Relaxed structures: Nb3Os

In Nb3Os, every Nb atom was replaced by Cr or Mo. Each began in the structure of Nb3Os, and the atoms and the lattice relaxed within its symmetry.

Cr3Os (Pm-3n), relaxed in PBE (GPAW):
{"group": "Pm-3n", "cell": {"a": 4.64}, "sites": [["Cr", "6c", 0, 0.5, 0.25], ["Os", "2a", 0, 0, 0]]}

Mo3Os (Pm-3n), relaxed in PBE (GPAW):
{"group": "Pm-3n", "cell": {"a": 4.985}, "sites": [["Mo", "6c", 0, 0.5, 0.25], ["Os", "2a", 0, 0, 0]]}

Mo3Os (Pm-3n), held on the lattice of Nb3Os, relaxed in PBE (GPAW):
{"group": "Pm-3n", "cell": {"a": 5.154}, "sites": [["Mo", "6c", 0, 0.5, 0.25], ["Os", "2a", 0, 0, 0]]}
